Relaxed structures: In6PAs4Sb

In In6PAs4Sb, every In atom was replaced by Al or Ga. Each began in the structure of In6PAs4Sb, and the atoms and the lattice relaxed within its symmetry.

Ga6PAs4Sb (R3), held on the lattice of In6PAs4Sb, relaxed in PBE (VASP):
{"group": "R3", "cell": {"a": 7.605, "c": 21.646}, "sites": [["As", "3a", 0, 0, 0.5398], ["As", "9b", 0.0063, 0.6691, 0.3752], ["Ga", "3a", 0, 0, 0.3383], ["Ga", "3a", 0, 0, 0.6645], ["Ga", "3a", 0, 0, 0.9991], ["Ga", "9b", 0.0245, 0.6796, 0.4994], ["P", "3a", 0, 0, 0.8748], ["Sb", "3a", 0, 0, 0.2086]]}
